Relaxed structures: YbCo2

One point defect at a time was put into YbCo2: Co vacancy; Yb vacancy; Co-on-Yb antisite. The perfect cell has 24 atoms. Its lattice was held, and the atoms relaxed.

A neutral Co vacancy in YbCo2 (Fd-3m), 24-atom cell, spin-polarized, relaxed in PBEsol:
{"group": "R-3m", "cell": {"a": 9.905, "c": 12.131}, "sites": [["Co", "9e", 0, 0.5, 0], ["Co", "18g", 0, 0.2517, 0.5], ["Co", "18h", 0.0818, 0.1636, 0.1734], ["Yb", "6c", 0, 0, 0.3772], ["Yb", "18h", 0.0053, 0.5026, 0.6252]]}

A neutral Yb vacancy in YbCo2 (Fd-3m), 24-atom cell, spin-polarized, relaxed in PBEsol:
{"group": "P-43m", "cell": {"a": 7.004}, "sites": [["Co", "4e", 0.1232, 0.1232, 0.1232], ["Co", "12i", 0.1176, 0.3696, 0.3696], ["Yb", "3d", 0, 0, 0.5], ["Yb", "4e", 0.2794, 0.2794, 0.7206]]}

A neutral Co-on-Yb antisite in YbCo2 (Fd-3m), 24-atom cell, spin-polarized, relaxed in PBEsol:
{"group": "P-43m", "cell": {"a": 7.004}, "sites": [["Co", "1b", 0.5, 0.5, 0.5], ["Co", "4e", 0.1254, 0.1254, 0.1254], ["Co", "12i", 0.1315, 0.3779, 0.3779], ["Yb", "3d", 0, 0, 0.5], ["Yb", "4e", 0.2589, 0.2589, 0.7411]]}
